Crystal record: Ba3CaHf2S8 (P-3m1)

Ba3CaHf2S8 was built from Ba3CaGe2O8 (P-3m1) by replacing Ge by Hf, then replacing O by S.

How was it computed?
The geometry is from HSE06 (VASP, 520 eV cutoff) under symmetry constraints. Single-point runs followed with G0W0@HSE06 (VASP). Values from r2SCAN (VASP) follow a separate relaxation.

Computing times, on virtual CPUs of a shared Intel Xeon server
Method | k-points | One run
HSE06 (VASP) | 2×2×2 | 5.6 min on 12 CPUs
r2SCAN (VASP) | 4×4×3 | 6.4 min on 2 CPUs
TPSS (VASP) | 4×4×3 | 16 min on 1 CPU
M05-2X (VASP) | 2×2×2 | 7.4 min on 8 CPUs
G0W0@HSE06 (VASP) | 2×2×2 | 55 min on 16 CPUs
evGW0@r2SCAN (VASP) | 2×2×1 | 30 min on 16 CPUs
One run is the wall time to compute the 14-atom cell from scratch, at fixed geometry with those k-points, plus any analysis of its bands, orbitals and charges, which differs between methods. Semilocal runs correct the energies, forces and stresses of HSE06 (VASP) for a coarse k-mesh, and a single run's time leaves them out.

A machine-learned potential finds that this structure, once disturbed, distorts and gains at least 69 meV per atom. The G0W0@HSE06 gap is rough, as its basis and k-mesh aren't fully converged. The formation energy's elemental references include the S8 molecule. The HSE06 k-mesh is coarse, which can put its gap about 0.05 eV off.

Where are the atoms?
The crystal is trigonal, P-3m1 (No. 164), with a = 7.274 Å, c = 9.061 Å. Its sites are S 2d (1/3, 2/3, 0.059), 6i (0.3290, 0.1645, 0.308); Ca 1b (0, 0, 1/2); Hf 2d (2/3, 1/3, 0.196); Ba 1a (0, 0, 0), 2d (1/3, 2/3, 0.382).

What does the calculation predict?
Property | Method and value
Band gap (eV) | HSE06 gives 3.20, G0W0@HSE06 gives 4.00, r2SCAN gives 2.71
Formation energy (eV/atom) | HSE06 gives −1.948, r2SCAN gives −2.079
Volume per atom (Å³) | HSE06 gives 29.66, r2SCAN gives 29.66
Harmonic-mean electron mass (m_e) | HSE06 gives 0.439, r2SCAN gives 0.461

In HSE06 the gap is direct; the valence edge is mainly S p. The self-consistent evGW0@r2SCAN in the program VASP gives a band gap of 4.02 eV. M05-2X typically makes a semiconductor's gap 2.1 eV too wide. The hybrid M05-2X in the program VASP disagrees on the band gap, giving 5.50 eV.

What is known of its stability?
At 0 K, the machine-learned potential SevenNet-l3i5 finds it unstable, with imaginary vibration at the zone centre (down to 76i cm⁻¹).